Relaxed structures: CuRhO2

A uniaxial stress strained CuRhO2 along [1-100]. Positive strain is tensile. The atoms and the rest of the lattice relaxed, so that the only stress is the imposed one.

CuRhO2 (R-3m), -1.6% uniaxial strain along [1-100], relaxed in r2SCAN (VASP):
{"group": "C2/m", "cell": {"a": 5.265, "b": 3.104, "c": 5.968, "beta": 106.79}, "sites": [["Cu", "2a", 0, 0, 0], ["O", "4i", 0.1054, 0, 0.321], ["Rh", "2d", 0, 0.5, 0.5]]}

CuRhO2 (R-3m), -1.6% uniaxial strain along [1-100], relaxed in PBEsol (GPAW):
{"group": "C2/m", "cell": {"a": 5.258, "b": 3.1, "c": 5.963, "beta": 106.72}, "sites": [["Cu", "2a", 0, 0, 0], ["O", "4i", 0.1059, 0, 0.3221], ["Rh", "2d", 0, 0.5, 0.5]]}

CuRhO2 (R-3m), -0.8% uniaxial strain along [1-100], relaxed in r2SCAN (VASP):
{"group": "C2/m", "cell": {"a": 5.308, "b": 3.096, "c": 5.965, "beta": 107.1}, "sites": [["Cu", "2a", 0, 0, 0], ["O", "4i", 0.1064, 0, 0.3216], ["Rh", "2d", 0, 0.5, 0.5]]}

CuRhO2 (R-3m), -0.8% uniaxial strain along [1-100], relaxed in PBEsol (GPAW):
{"group": "C2/m", "cell": {"a": 5.301, "b": 3.092, "c": 5.96, "beta": 107.06}, "sites": [["Cu", "2a", 0, 0, 0], ["O", "4i", 0.1069, 0, 0.3227], ["Rh", "2d", 0, 0.5, 0.5]]}

CuRhO2 (R-3m), +0.8% uniaxial strain along [1-100], relaxed in r2SCAN (VASP):
{"group": "C2/m", "cell": {"a": 5.394, "b": 3.082, "c": 5.958, "beta": 107.67}, "sites": [["Cu", "2a", 0, 0, 0], ["O", "4i", 0.1085, 0, 0.3227], ["Rh", "2d", 0, 0.5, 0.5]]}

CuRhO2 (R-3m), +0.8% uniaxial strain along [1-100], relaxed in PBEsol (GPAW):
{"group": "C2/m", "cell": {"a": 5.387, "b": 3.078, "c": 5.953, "beta": 107.7}, "sites": [["Cu", "2a", 0, 0, 0], ["O", "4i", 0.1088, 0, 0.3239], ["Rh", "2d", 0, 0.5, 0.5]]}

CuRhO2 (R-3m), +1.6% uniaxial strain along [1-100], relaxed in r2SCAN (VASP):
{"group": "C2/m", "cell": {"a": 5.436, "b": 3.076, "c": 5.957, "beta": 108.0}, "sites": [["Cu", "2a", 0, 0, 0], ["O", "4i", 0.1093, 0, 0.3233], ["Rh", "2d", 0, 0.5, 0.5]]}

CuRhO2 (R-3m), +1.6% uniaxial strain along [1-100], relaxed in PBEsol (GPAW):
{"group": "C2/m", "cell": {"a": 5.43, "b": 3.071, "c": 5.951, "beta": 108.05}, "sites": [["Cu", "2a", 0, 0, 0], ["O", "4i", 0.1096, 0, 0.3245], ["Rh", "2d", 0, 0.5, 0.5]]}

CuRhO2 (R-3m), +1.6% uniaxial strain along [1-100], other dimensions held, relaxed in r2SCAN (VASP):
{"group": "C2/m", "cell": {"a": 5.436, "b": 3.089, "c": 5.971, "beta": 107.67}, "sites": [["Cu", "2a", 0, 0, 0], ["O", "4i", 0.1095, 0, 0.3232], ["Rh", "2d", 0, 0.5, 0.5]]}

CuRhO2 (R-3m), +1.6% uniaxial strain along [1-100], other dimensions held, relaxed in PBEsol (GPAW):
{"group": "C2/m", "cell": {"a": 5.429, "b": 3.085, "c": 5.965, "beta": 107.66}, "sites": [["Cu", "2a", 0, 0, 0], ["O", "4i", 0.11, 0, 0.3245], ["Rh", "2d", 0, 0.5, 0.5]]}
